Relaxed structures: NbW4Mo5

In NbW4Mo5, every W atom was replaced by Ti, Cr, Co or Ru. Each began in the structure of NbW4Mo5, and the atoms and the lattice relaxed within its symmetry.

NbW4Mo5 (P4/mmm), relaxed in GAM (VASP):
{"group": "P4/mmm", "cell": {"a": 3.172, "c": 15.912}, "sites": [["Mo", "1d", 0.5, 0.5, 0.5], ["Mo", "2h", 0.5, 0.5, 0.1035], ["Mo", "2h", 0.5, 0.5, 0.3018], ["Nb", "1a", 0, 0, 0], ["W", "2g", 0, 0, 0.2018], ["W", "2g", 0, 0, 0.4006]]}

NbTi4Mo5 (P4/mmm), relaxed in GAM (VASP):
{"group": "P4/mmm", "cell": {"a": 3.196, "c": 15.804}, "sites": [["Mo", "1d", 0.5, 0.5, 0.5], ["Mo", "2h", 0.5, 0.5, 0.1019], ["Mo", "2h", 0.5, 0.5, 0.3029], ["Nb", "1a", 0, 0, 0], ["Ti", "2g", 0, 0, 0.2024], ["Ti", "2g", 0, 0, 0.4006]]}

NbCr4Mo5 (P4/mmm), relaxed in PBEsol (VASP):
{"group": "P4/mmm", "cell": {"a": 3.027, "c": 15.176}, "sites": [["Cr", "2g", 0, 0, 0.2076], ["Cr", "2g", 0, 0, 0.4026], ["Mo", "1d", 0.5, 0.5, 0.5], ["Mo", "2h", 0.5, 0.5, 0.1109], ["Mo", "2h", 0.5, 0.5, 0.3059], ["Nb", "1a", 0, 0, 0]]}

NbCr4Mo5 (P4/mmm), relaxed in GAM (VASP):
{"group": "P4/mmm", "cell": {"a": 3.053, "c": 15.372}, "sites": [["Cr", "2g", 0, 0, 0.2077], ["Cr", "2g", 0, 0, 0.4026], ["Mo", "1d", 0.5, 0.5, 0.5], ["Mo", "2h", 0.5, 0.5, 0.1115], ["Mo", "2h", 0.5, 0.5, 0.3062], ["Nb", "1a", 0, 0, 0]]}

NbCo4Mo5 (P4/mmm), spin-polarized, unstable to distortion according to a learned potential, relaxed in PBEsol (VASP) (doubtful: the cells may be in different spin or electronic states, so their differences needn't come from the stated change):
{"group": "P4/mmm", "cell": {"a": 3.149, "c": 13.6}, "sites": [["Co", "2g", 0, 0, 0.2168], ["Co", "2g", 0, 0, 0.4046], ["Mo", "1d", 0.5, 0.5, 0.5], ["Mo", "2h", 0.5, 0.5, 0.117], ["Mo", "2h", 0.5, 0.5, 0.3102], ["Nb", "1a", 0, 0, 0]]}

NbCo4Mo5 (P4/mmm), spin-polarized, unstable to distortion according to a learned potential, relaxed in GAM (VASP):
{"group": "P4/mmm", "cell": {"a": 3.141, "c": 14.451}, "sites": [["Co", "2g", 0, 0, 0.2104], ["Co", "2g", 0, 0, 0.4042], ["Mo", "1d", 0.5, 0.5, 0.5], ["Mo", "2h", 0.5, 0.5, 0.1118], ["Mo", "2h", 0.5, 0.5, 0.3092], ["Nb", "1a", 0, 0, 0]]}

NbRu4Mo5 (P4/mmm), unstable to distortion according to a learned potential, relaxed in PBEsol (VASP):
{"group": "P4/mmm", "cell": {"a": 3.201, "c": 14.594}, "sites": [["Mo", "1d", 0.5, 0.5, 0.5], ["Mo", "2h", 0.5, 0.5, 0.1072], ["Mo", "2h", 0.5, 0.5, 0.3135], ["Nb", "1a", 0, 0, 0], ["Ru", "2g", 0, 0, 0.2092], ["Ru", "2g", 0, 0, 0.3998]]}

NbRu4Mo5 (P4/mmm), unstable to distortion according to a learned potential, relaxed in GAM (VASP):
{"group": "P4/mmm", "cell": {"a": 3.218, "c": 14.837}, "sites": [["Mo", "1d", 0.5, 0.5, 0.5], ["Mo", "2h", 0.5, 0.5, 0.1065], ["Mo", "2h", 0.5, 0.5, 0.3122], ["Nb", "1a", 0, 0, 0], ["Ru", "2g", 0, 0, 0.2096], ["Ru", "2g", 0, 0, 0.402]]}

NbCo4Mo5 (P4/mmm), held on the lattice of NbW4Mo5, spin-polarized, relaxed in r2SCAN (VASP):
{"group": "P4/mmm", "cell": {"a": 3.173, "c": 15.88}, "sites": [["Co", "2g", 0, 0, 0.2075], ["Co", "2g", 0, 0, 0.4025], ["Mo", "1d", 0.5, 0.5, 0.5], ["Mo", "2h", 0.5, 0.5, 0.1087], ["Mo", "2h", 0.5, 0.5, 0.3055], ["Nb", "1a", 0, 0, 0]]}

NbCo4Mo5 (P4/mmm), held on the lattice of NbW4Mo5, spin-polarized, relaxed in PBEsol (VASP):
{"group": "P4/mmm", "cell": {"a": 3.151, "c": 15.775}, "sites": [["Co", "2g", 0, 0, 0.2107], ["Co", "2g", 0, 0, 0.4048], ["Mo", "1d", 0.5, 0.5, 0.5], ["Mo", "2h", 0.5, 0.5, 0.1093], ["Mo", "2h", 0.5, 0.5, 0.308], ["Nb", "1a", 0, 0, 0]]}

NbCo4Mo5 (P4/mmm), held on the lattice of NbW4Mo5, spin-polarized, relaxed in GAM (VASP):
{"group": "P4/mmm", "cell": {"a": 3.172, "c": 15.912}, "sites": [["Co", "2g", 0, 0, 0.2072], ["Co", "2g", 0, 0, 0.4025], ["Mo", "1d", 0.5, 0.5, 0.5], ["Mo", "2h", 0.5, 0.5, 0.1082], ["Mo", "2h", 0.5, 0.5, 0.3052], ["Nb", "1a", 0, 0, 0]]}
